Computed properties of Pd3Pt5 (Amm2)

This crystal was built from Au (Cmcm) by replacing 37.5% of the Au by Ag in an ordered pattern, then replacing Au by Pt, then replacing Ag by Pd.

Structure relaxed by PBEsol in our DFT code. Relaxed separately: the hybrid HSE06 (our DFT code), the machine-learned potential PET-OMAD-S and r2SCAN-L (VASP).

Computing times, on virtual CPUs of a shared AMD EPYC server
Method | k-points | One run
PBEsol (our DFT code) | 8×8×8 | 87 s on 1 CPU
r2SCAN-L (VASP) | 8×8×8 | not given
r2SCAN (our DFT code) | 8×8×8 | 90 s on 1 CPU
HSE06 (our DFT code) | 7×7×7 | 68 s on 8 CPUs
PET-OMAD-S | n/a | under 1 s on 1 CPU
One run is the wall time to compute the 8-atom cell from scratch, at fixed geometry with those k-points, plus any analysis of its bands, orbitals and charges, which differs between methods.

HSE06 tends to make a metal's bands too wide and its moments too large, so a GGA is often nearer to measurement. r2SCAN-L is an orbital-free form of r2SCAN, which takes the density's Laplacian in place of the kinetic energy density. The density of states is a broadened average over interpolated bands, and can be 20% or more from the value at the Fermi level itself.

Property | PBEsol | HSE06 | PET-OMAD-S | r2SCAN-L
Formation energy (eV/atom) | 0.027 | 0.022 | 0.012 | 0.019
Volume per atom (Å³) | 14.90 | 15.08 | 14.85 | 15.59
Bulk modulus (GPa) | 253 | n/a | 243 | n/a
Density of states within 0.4 eV of E_F (states/eV per atom) | 1.67 | 1.09 | n/a | 1.75
Shear modulus (GPa) | 60 | n/a | 48 | n/a
Debye temperature from elasticity (K) | 250 | n/a | 225 | n/a

It has no band gap in PBEsol, and the states at the Fermi level are mainly Pt d and Pd d. It has none in HSE06 either.

At 0 K, PBEsol finds no imaginary vibration at the zone centre. In PBEsol it is unstable against its elements.

data_Pd3Pt5
_symmetry_space_group_name_H-M 'Amm2'
_symmetry_Int_Tables_number 38
_cell_length_a 4.623
_cell_length_b 5.458
_cell_length_c 9.448
_cell_angle_alpha 90
_cell_angle_beta 90
_cell_angle_gamma 90
loop_
_atom_site_label
_atom_site_fract_x
_atom_site_fract_y
_atom_site_fract_z
Pd1 0 0 0.0825
Pd2 0 0 0.5822
Pt1 0 0.2514 0.332
Pd3 0.5 0 0.4178
Pt2 0.5 0 0.9171
Pt3 0.5 0.2492 0.1682